Relaxed structures: SnGe2STe2

Films of SnGe2STe2 with (010) faces were cut to different thicknesses. Each has the bulk's composition, and bare surfaces. Indices refer to the conventional cell of the ordered crystal (Cm). The in-plane lattice was held at the bulk's, and all atoms relaxed.

The (010) surface of SnGe2STe2 (Cm), 4.2 Å film, relaxed in PBE:
12
Lattice="10.2985 0.0001 0 -0.3418 7.6638 0 0 0 15.1026" pbc="T T F"
Te 4.982 4.01 6.438
Te 1.429 6.577 6.475
Sn 6.534 6.553 6.514
Ge 9.937 3.628 6.8
Ge 3.282 1.272 6.903
S 8.611 1.595 7.121
S 8.44 5.427 7.981
Ge 3.111 5.104 8.2
Ge 9.766 7.46 8.303
Te 1.6 2.745 8.628
Sn 6.705 2.721 8.588
Te 5.153 0.178 8.664

The (010) surface of SnGe2STe2 (Cm), 6.3 Å film, relaxed in PBE:
18
Lattice="10.2985 0.0001 0 -0.3418 7.6638 0 0 0 17.2051" pbc="T T F"
Te 4.888 4.185 6.444
Sn 6.752 6.252 6.644
Te 1.319 6.666 6.588
Ge 3.161 1.1 6.683
S 8.598 1.76 6.76
Ge 9.787 3.608 6.776
Te 5.178 0.076 8.603
Ge 0.042 0.232 8.603
Te 1.645 2.648 8.603
Sn 6.765 2.774 8.603
S 8.434 5.092 8.603
Ge 3.291 5.28 8.603
S 8.598 1.76 10.445
Ge 9.787 3.608 10.429
Ge 3.161 1.1 10.522
Sn 6.752 6.252 10.561
Te 1.319 6.666 10.617
Te 4.888 4.185 10.761

The (010) surface of SnGe2STe2 (Cm), 8.4 Å film, relaxed in PBE:
24
Lattice="10.2985 0.0001 0 -0.3418 7.6638 0 0 0 19.3077" pbc="T T F"
Te 4.971 4.045 6.359
Te 1.399 6.581 6.378
Sn 6.642 6.466 6.493
Ge 3.155 1.285 6.735
Ge 9.882 3.629 6.742
S 8.652 1.603 6.87
S 8.461 5.364 8.107
Ge 3.118 5.122 8.184
Ge 9.85 7.475 8.228
Sn 6.783 2.725 8.421
Te 5.066 0.242 8.464
Te 1.568 2.735 8.585
Te 1.398 6.567 10.723
Te 4.895 4.074 10.844
Sn 6.612 6.557 10.887
Ge 3.289 1.29 11.124
Ge 10.021 3.643 11.08
S 8.632 1.532 11.2
S 8.481 5.435 12.438
Ge 2.984 5.117 12.572
Ge 9.712 7.461 12.566
Sn 6.813 2.634 12.814
Te 5.142 0.213 12.949
Te 1.57 2.749 12.93
